Relaxed structures: In2SeS

Films of In2SeS with (100) faces were cut to different thicknesses. Each has the bulk's composition, and bare surfaces. Indices refer to the conventional cell of the ordered crystal (Pmn21). The in-plane lattice was held at the bulk's, and all atoms relaxed.

The (100) surface of In2SeS (Pmn21), 4.0 Å film, relaxed in PBEsol (VASP):
8
Lattice="10.8791 0 0 0 4.4328 0 0 0 15.0142" pbc="T T F"
Se 10.623 2.216 5.891
S 5.767 2.216 6.072
In 6.751 0 7.036
In 9.529 0 7.008
In 1.35 2.216 8.006
In 4.128 2.216 7.978
S 5.113 0 8.942
Se 0.256 0 9.123

The (100) surface of In2SeS (Pmn21), 6.0 Å film, relaxed in PBEsol (VASP):
12
Lattice="10.8791 0 0 0 4.4328 0 0 0 17.0285" pbc="T T F"
Se 9.797 2.308 6.305
S 6.492 2.086 6.466
In 4.161 2.189 6.819
In 1.364 2.295 6.752
Se 1.096 0.046 8.514
In 6.886 0.614 8.514
In 9.346 3.766 8.514
S 4.357 4.414 8.514
In 4.161 2.189 10.21
In 1.364 2.295 10.277
S 6.492 2.086 10.563
Se 9.797 2.308 10.724

The (100) surface of In2SeS (Pmn21), 8.1 Å film, relaxed in PBEsol (VASP):
16
Lattice="10.8791 0 0 0 4.4328 0 0 0 19.0427" pbc="T T F"
Se 9.003 2.216 5.267
S 4.167 2.216 5.633
In 7.908 0 6.386
In 5.15 0 6.56
In 10.683 2.216 7.33
In 2.55 2.216 7.595
S 3.569 0 8.52
Se 9.581 0 8.458
S 7.31 2.216 10.523
Se 1.298 2.216 10.585
In 8.329 0 11.447
In 0.196 0 11.713
In 5.729 2.216 12.482
In 2.971 2.216 12.657
S 6.712 0 13.41
Se 1.876 0 13.776
